Relaxed structures: CsB3C5

In CsB3C5, every Cs atom was replaced by K, Rb or Ba. Each began in the structure of CsB3C5, and the atoms and the lattice relaxed within its symmetry.

RbB3C5 (Amm2), held on the lattice of CsB3C5, relaxed in PBEsol (VASP):
{"group": "Amm2", "cell": {"a": 6.049, "b": 4.909, "c": 9.538}, "sites": [["B", "2a", 0, 0, 0.3128], ["B", "4d", 0, 0.243, 0.9243], ["C", "2a", 0, 0, 0.1585], ["C", "2a", 0, 0, 0.6643], ["C", "2a", 0, 0, 0.8167], ["C", "4d", 0, 0.2495, 0.5841], ["Rb", "2b", 0.5, 0, 0.0309]]}
